Relaxed structures: BaPbHf2O6

In BaPbHf2O6, every Pb atom was replaced by Ca, Sr or Sn. Each began in the structure of BaPbHf2O6, and the atoms and the lattice relaxed within its symmetry.

BaSnHf2O6 (P4/mmm), unstable to distortion according to a learned potential, relaxed in PBE (VASP):
{"group": "P4/mmm", "cell": {"a": 4.167, "c": 8.329}, "sites": [["Ba", "1a", 0, 0, 0], ["Hf", "2h", 0.5, 0.5, 0.2532], ["O", "1c", 0.5, 0.5, 0], ["O", "1d", 0.5, 0.5, 0.5], ["O", "4i", 0, 0.5, 0.2519], ["Sn", "1b", 0, 0, 0.5]]}

BaCaHf2O6 (P4/mmm), held on the lattice of BaPbHf2O6, relaxed in PBE (VASP):
{"group": "P4/mmm", "cell": {"a": 4.174, "c": 8.343}, "sites": [["Ba", "1a", 0, 0, 0], ["Ca", "1b", 0, 0, 0.5], ["Hf", "2h", 0.5, 0.5, 0.2555], ["O", "1c", 0.5, 0.5, 0], ["O", "1d", 0.5, 0.5, 0.5], ["O", "4i", 0, 0.5, 0.2599]]}
